Relaxed structures: Pd12Au3Bi

One point defect at a time was put into Pd12Au3Bi: Au-on-Pd antisite (site 1 of 5); Au vacancy (site 1 of 2); Au vacancy (site 2 of 2). The perfect cell has 32 atoms. Its lattice was held, and the atoms relaxed.

Pd12Au3Bi (P4/mmm), relaxed in r2SCAN:
{"group": "P4/mmm", "cell": {"a": 4.015, "c": 15.818}, "sites": [["Au", "1c", 0.5, 0.5, 0], ["Au", "2h", 0.5, 0.5, 0.2454], ["Bi", "1d", 0.5, 0.5, 0.5], ["Pd", "1a", 0, 0, 0], ["Pd", "1b", 0, 0, 0.5], ["Pd", "2g", 0, 0, 0.2454], ["Pd", "4i", 0, 0.5, 0.1225], ["Pd", "4i", 0, 0.5, 0.3699]]}

Pd12Au3Bi (P4/mmm), relaxed in PBEsol:
{"group": "P4/mmm", "cell": {"a": 3.972, "c": 15.747}, "sites": [["Au", "1c", 0.5, 0.5, 0], ["Au", "2h", 0.5, 0.5, 0.2451], ["Bi", "1d", 0.5, 0.5, 0.5], ["Pd", "1a", 0, 0, 0], ["Pd", "1b", 0, 0, 0.5], ["Pd", "2g", 0, 0, 0.2453], ["Pd", "4i", 0, 0.5, 0.1224], ["Pd", "4i", 0, 0.5, 0.3694]]}

A neutral Au-on-Pd antisite (site 1 of 5) in Pd12Au3Bi (P4/mmm), 32-atom cell, relaxed in r2SCAN:
{"group": "I4/mmm", "cell": {"a": 5.678, "c": 31.637}, "sites": [["Au", "2a", 0, 0, 0], ["Au", "4c", 0, 0.5, 0], ["Au", "8g", 0, 0.5, 0.1232], ["Bi", "4d", 0, 0.5, 0.25], ["Pd", "2b", 0, 0, 0.5], ["Pd", "4e", 0, 0, 0.1233], ["Pd", "4e", 0, 0, 0.2499], ["Pd", "4e", 0, 0, 0.3764], ["Pd", "16m", 0.2486, 0.2486, 0.438], ["Pd", "16m", 0.25, 0.25, 0.1853]]}

A neutral Au-on-Pd antisite (site 1 of 5) in Pd12Au3Bi (P4/mmm), 32-atom cell, relaxed in PBEsol:
{"group": "I4/mmm", "cell": {"a": 5.617, "c": 31.494}, "sites": [["Au", "2a", 0, 0, 0], ["Au", "4c", 0, 0.5, 0], ["Au", "8g", 0, 0.5, 0.123], ["Bi", "4d", 0, 0.5, 0.25], ["Pd", "2b", 0, 0, 0.5], ["Pd", "4e", 0, 0, 0.1231], ["Pd", "4e", 0, 0, 0.2499], ["Pd", "4e", 0, 0, 0.3765], ["Pd", "16m", 0.2486, 0.2486, 0.438], ["Pd", "16m", 0.25, 0.25, 0.1851]]}

A neutral Au vacancy (site 1 of 2) in Pd12Au3Bi (P4/mmm), 32-atom cell, relaxed in r2SCAN:
{"group": "I4/mmm", "cell": {"a": 5.678, "c": 31.637}, "sites": [["Au", "2b", 0, 0, 0.5], ["Au", "4e", 0, 0, 0.1213], ["Au", "4e", 0, 0, 0.3797], ["Bi", "4e", 0, 0, 0.2497], ["Pd", "4c", 0, 0.5, 0], ["Pd", "4d", 0, 0.5, 0.25], ["Pd", "8g", 0, 0.5, 0.1206], ["Pd", "16m", 0.2446, 0.2446, 0.0586], ["Pd", "16m", 0.2495, 0.2495, 0.3162]]}

A neutral Au vacancy (site 1 of 2) in Pd12Au3Bi (P4/mmm), 32-atom cell, relaxed in PBEsol:
{"group": "I4/mmm", "cell": {"a": 5.617, "c": 31.494}, "sites": [["Au", "2b", 0, 0, 0.5], ["Au", "4e", 0, 0, 0.1212], ["Au", "4e", 0, 0, 0.3797], ["Bi", "4e", 0, 0, 0.2498], ["Pd", "4c", 0, 0.5, 0], ["Pd", "4d", 0, 0.5, 0.25], ["Pd", "8g", 0, 0.5, 0.1207], ["Pd", "16m", 0.2448, 0.2448, 0.0586], ["Pd", "16m", 0.2495, 0.2495, 0.3164]]}

A neutral Au vacancy (site 2 of 2) in Pd12Au3Bi (P4/mmm), 32-atom cell, relaxed in r2SCAN:
{"group": "I4mm", "cell": {"a": 5.678, "c": 31.637}, "sites": [["Au", "2a", 0, 0, 0.0012], ["Au", "2a", 0, 0, 0.3774], ["Au", "2a", 0, 0, 0.5019], ["Au", "2a", 0, 0, 0.6225], ["Au", "2a", 0, 0, 0.8775], ["Bi", "2a", 0, 0, 0.2485], ["Bi", "2a", 0, 0, 0.7479], ["Pd", "4b", 0, 0.5, 0.002], ["Pd", "4b", 0, 0.5, 0.1226], ["Pd", "4b", 0, 0.5, 0.2484], ["Pd", "4b", 0, 0.5, 0.3772], ["Pd", "8c", 0.2453, 0.2453, 0.0636], ["Pd", "8c", 0.2463, 0.2463, 0.1824], ["Pd", "8c", 0.2497, 0.2497, 0.4397], ["Pd", "8c", 0.2498, 0.2498, 0.8143]]}

A neutral Au vacancy (site 2 of 2) in Pd12Au3Bi (P4/mmm), 32-atom cell, relaxed in PBEsol:
{"group": "I4mm", "cell": {"a": 5.617, "c": 31.494}, "sites": [["Au", "2a", 0, 0, 0.0012], ["Au", "2a", 0, 0, 0.3775], ["Au", "2a", 0, 0, 0.5018], ["Au", "2a", 0, 0, 0.6224], ["Au", "2a", 0, 0, 0.8777], ["Bi", "2a", 0, 0, 0.2486], ["Bi", "2a", 0, 0, 0.7478], ["Pd", "4b", 0, 0.5, 0.0019], ["Pd", "4b", 0, 0.5, 0.1225], ["Pd", "4b", 0, 0.5, 0.2485], ["Pd", "4b", 0, 0.5, 0.3773], ["Pd", "8c", 0.2455, 0.2455, 0.0635], ["Pd", "8c", 0.2461, 0.2461, 0.1822], ["Pd", "8c", 0.2497, 0.2497, 0.4397], ["Pd", "8c", 0.2498, 0.2498, 0.8146]]}
